Relaxed structures: Cu14ZnGe

One point defect at a time was put into Cu14ZnGe: Cu vacancy (site 3 of 7); Cu vacancy (site 4 of 7). The perfect cell has 48 atoms. Its lattice was held, and the atoms relaxed.

A neutral Cu vacancy (site 3 of 7) in Cu14ZnGe (Amm2), 48-atom cell, relaxed in r2SCAN:
47
Lattice="8.3067 0 0 0 0 8.7977 0 -7.7537 4.3989" pbc="T T T"
Zn 4.135 0 1.351
Cu 0.023 -1.278 2.122
Cu 2.05 -2.58 2.83
Cu 6.26 -2.586 2.832
Cu 6.273 0 2.83
Cu 4.15 -3.888 3.536
Cu 4.152 -1.293 3.53
Cu 0.004 -5.176 4.321
Cu 0 -2.58 4.306
Cu 0.015 0 4.298
Cu 2.043 -6.477 5.03
Cu 6.265 -6.469 5.019
Cu 2.042 -3.867 5.014
Cu 6.257 -3.876 5.02
Cu 2.041 -1.289 4.991
Cu 6.266 -1.298 5.019
Ge 4.133 -5.19 5.741
Zn 4.154 -2.588 5.734
Ge 4.129 0 5.695
Cu 0.023 -6.476 6.52
Cu 0.003 -3.883 6.512
Cu 0.004 -1.287 6.502
Cu 2.05 -5.174 7.229
Cu 6.26 -5.167 7.231
Cu 2.04 -2.58 7.225
Cu 6.274 -2.583 7.229
Cu 2.05 0 7.229
Cu 6.248 0 7.227
Cu 4.152 -6.461 7.929
Cu 4.15 -3.865 7.935
Cu 4.151 -1.291 7.927
Cu 0 -5.173 8.704
Cu 0.004 -2.578 8.72
Cu 0.001 0 8.712
Cu 2.041 -6.464 9.389
Cu 6.266 -6.456 9.418
Cu 2.042 -3.887 9.413
Cu 6.257 -3.878 9.419
Cu 2.043 -1.277 9.429
Cu 6.265 -1.285 9.418
Zn 4.154 -5.166 10.133
Ge 4.133 -2.563 10.14
Cu 0.004 -6.466 10.901
Cu 0.003 -3.871 10.911
Cu 2.04 -5.174 11.624
Cu 6.274 -5.17 11.627
Cu 4.151 -6.463 12.326

A neutral Cu vacancy (site 3 of 7) in Cu14ZnGe (Amm2), 48-atom cell, relaxed in PBEsol:
47
Lattice="8.2686 0 0 0 0 8.7702 0 -7.7238 4.3851" pbc="T T T"
Zn 4.107 0 1.358
Cu 0.023 -1.272 2.112
Cu 2.043 -2.567 2.82
Cu 6.23 -2.575 2.822
Cu 6.236 0 2.82
Cu 4.131 -3.871 3.529
Cu 4.129 -1.286 3.524
Cu 0.004 -5.156 4.303
Cu 0.001 -2.57 4.289
Cu 0.016 0 4.28
Cu 2.034 -6.451 5.015
Cu 6.234 -6.445 5.003
Cu 2.034 -3.852 4.997
Cu 6.229 -3.861 5.003
Cu 2.034 -1.282 4.973
Cu 6.236 -1.292 5.001
Ge 4.118 -5.167 5.726
Zn 4.135 -2.577 5.72
Ge 4.114 0 5.688
Cu 0.023 -6.452 6.497
Cu 0.004 -3.867 6.489
Cu 0.005 -1.283 6.479
Cu 2.043 -5.157 7.205
Cu 6.23 -5.148 7.207
Cu 2.036 -2.57 7.202
Cu 6.24 -2.573 7.205
Cu 2.042 0 7.206
Cu 6.22 0 7.203
Cu 4.129 -6.438 7.909
Cu 4.131 -3.853 7.914
Cu 4.132 -1.285 7.91
Cu 0.001 -5.153 8.674
Cu 0.004 -2.568 8.688
Cu 0.001 0 8.681
Cu 2.034 -6.442 9.359
Cu 6.236 -6.432 9.386
Cu 2.034 -3.872 9.383
Cu 6.229 -3.863 9.388
Cu 2.034 -1.272 9.4
Cu 6.234 -1.279 9.388
Zn 4.135 -5.147 10.105
Ge 4.118 -2.557 10.111
Cu 0.005 -6.44 10.864
Cu 0.004 -3.857 10.874
Cu 2.036 -5.154 11.587
Cu 6.24 -5.151 11.59
Cu 4.132 -6.439 12.295

A neutral Cu vacancy (site 4 of 7) in Cu14ZnGe (Amm2), 48-atom cell, relaxed in r2SCAN:
47
Lattice="8.3067 0 0 0 0 8.7977 0 -7.7537 4.3989" pbc="T T T"
Zn 4.139 0 1.321
Cu 0.004 -1.293 2.107
Cu 2.056 -2.581 2.832
Cu 6.262 -2.585 2.834
Cu 2.041 0 2.826
Cu 6.267 0 2.827
Cu 4.153 -3.883 3.525
Cu 4.158 -1.285 3.532
Cu 0.002 -5.174 4.314
Cu 0.006 -2.573 4.318
Cu 0.008 0 4.32
Cu 2.038 -6.48 4.994
Cu 6.263 -6.466 5.018
Cu 2.044 -3.872 5.014
Cu 6.26 -3.868 5.018
Cu 2.049 -1.286 5.035
Cu 6.257 -1.286 5.019
Ge 4.149 -5.177 5.714
Zn 4.149 -2.58 5.733
Ge 4.102 0 5.768
Cu 0.004 -6.46 6.506
Cu 0.005 -3.874 6.513
Cu 0.018 -1.277 6.521
Cu 2.056 -5.173 7.231
Cu 6.262 -5.168 7.233
Cu 2.038 -2.579 7.226
Cu 6.272 -2.583 7.227
Cu 6.262 0 7.235
Cu 4.158 -6.469 7.931
Cu 4.153 -3.871 7.924
Cu 4.133 -1.284 7.918
Cu 0.006 -5.181 8.717
Cu 0.002 -2.58 8.712
Cu 0.012 0 8.697
Cu 2.049 -6.468 9.434
Cu 6.257 -6.467 9.418
Cu 2.044 -3.882 9.412
Cu 6.26 -3.886 9.417
Cu 2.038 -1.274 9.393
Cu 6.263 -1.287 9.417
Zn 4.149 -5.174 10.132
Ge 4.149 -2.577 10.113
Cu 0.018 -6.477 10.92
Cu 0.005 -3.879 10.912
Cu 2.038 -5.175 11.624
Cu 6.272 -5.17 11.626
Cu 4.133 -6.47 12.317

A neutral Cu vacancy (site 4 of 7) in Cu14ZnGe (Amm2), 48-atom cell, relaxed in PBEsol:
47
Lattice="8.2686 0 0 0 0 8.7702 0 -7.7238 4.3851" pbc="T T T"
Zn 4.122 0 1.324
Cu 0.005 -1.287 2.097
Cu 2.048 -2.571 2.82
Cu 6.231 -2.575 2.824
Cu 2.037 0 2.816
Cu 6.233 0 2.818
Cu 4.134 -3.867 3.52
Cu 4.138 -1.28 3.529
Cu 0.003 -5.154 4.296
Cu 0.005 -2.563 4.3
Cu 0.006 0 4.302
Cu 2.031 -6.455 4.976
Cu 6.235 -6.442 5.001
Cu 2.036 -3.857 4.996
Cu 6.232 -3.854 5.002
Cu 2.039 -1.281 5.017
Cu 6.227 -1.281 5.004
Ge 4.131 -5.157 5.703
Zn 4.131 -2.57 5.72
Ge 4.072 0 5.762
Cu 0.005 -6.436 6.482
Cu 0.005 -3.858 6.49
Cu 0.019 -1.272 6.497
Cu 2.048 -5.152 7.205
Cu 6.231 -5.149 7.209
Cu 2.035 -2.567 7.201
Cu 6.239 -2.573 7.203
Cu 6.23 0 7.21
Cu 4.138 -6.444 7.914
Cu 4.134 -3.856 7.905
Cu 4.115 -1.279 7.901
Cu 0.005 -5.16 8.685
Cu 0.003 -2.57 8.681
Cu 0.015 0 8.664
Cu 2.039 -6.442 9.402
Cu 6.227 -6.443 9.389
Cu 2.036 -3.867 9.381
Cu 6.232 -3.87 9.387
Cu 2.031 -1.268 9.361
Cu 6.235 -1.282 9.386
Zn 4.131 -5.154 10.105
Ge 4.131 -2.567 10.088
Cu 0.019 -6.452 10.882
Cu 0.005 -3.865 10.875
Cu 2.035 -5.157 11.586
Cu 6.239 -5.151 11.589
Cu 4.115 -6.445 12.286
